CaZn2WO6 (R3)

This crystal was derived from CaZn2TeO6 (R3) by replacing Te by W.

We optimised the atoms and lattice with plane-wave r2SCAN in our DFT code, keeping the symmetry. We then ran the hybrid HSE06 (VASP) on the result. For comparison we relaxed it with PBEsol (our DFT code) and the machine-learned potential MACE-MPA-0+D3(BJ).

Computing times, on virtual CPUs of a shared AMD EPYC server
Method | k-points | One run
r2SCAN (our DFT code) | 6×6×6 | 69 s on 1 CPU
PBEsol (our DFT code) | 6×6×6 | 39 s on 1 CPU
r2SCAN+D3(BJ) (our DFT code) | 6×6×6 | 40 s on 1 CPU
HSE06 (VASP) | 3×3×3 | not given
DD-r2SCANH (VASP) | 3×3×3 | not given
MACE-MPA-0+D3(BJ) | n/a | under 1 s on 1 CPU
One run is the wall time to compute the 10-atom cell from scratch, at fixed geometry with those k-points, plus any analysis of its bands, orbitals and charges, which differs between methods. One run of DD-r2SCANH (VASP) leaves out the run for its permittivity.

Spin-orbit coupling is left out of the properties listed below, though the crystal holds W.

The crystal is trigonal (R3). Its primitive cell in fractional coordinates:
a, b, c = 5.673, 5.673, 5.673 Å; α, β, γ = 56.54°, 56.54°, 56.54°
O 0.2664 0.5557 0.866
O 0.5557 0.866 0.2664
O 0.866 0.2664 0.5557
O 0.4225 0.1163 0.6706
O 0.1163 0.6706 0.4225
O 0.6706 0.4225 0.1163
Ca 0.9979 0.9979 0.9979
Zn 0.7467 0.7467 0.7467
Zn 0.2898 0.2898 0.2898
W 0.499 0.499 0.499

Ca has 6 O at 2.28 to 2.40 Å; W has 6 O at 1.85 to 2.02 Å.

Property | r2SCAN | HSE06 | PBEsol | MACE-MPA-0+D3(BJ)
Band gap (eV) | 3.26 | 4.41 | 2.87 | n/a
Formation energy (eV/atom) | −2.263 | n/a | −2.107 | n/a
Volume per atom (Å³) | 11.88 | n/a | 11.80 | 12.19
Mean static permittivity | 19.6 | n/a | 20.9 | n/a
Bulk modulus (GPa) | n/a | n/a | 137 | 135
Harmonic-mean hole mass (m_e) | 1.94 | n/a | 1.95 | n/a

In r2SCAN the gap is indirect; the valence edge is mainly O p; the conduction edge is mainly W d.

At 0 K, r2SCAN finds no imaginary vibration at the zone centre.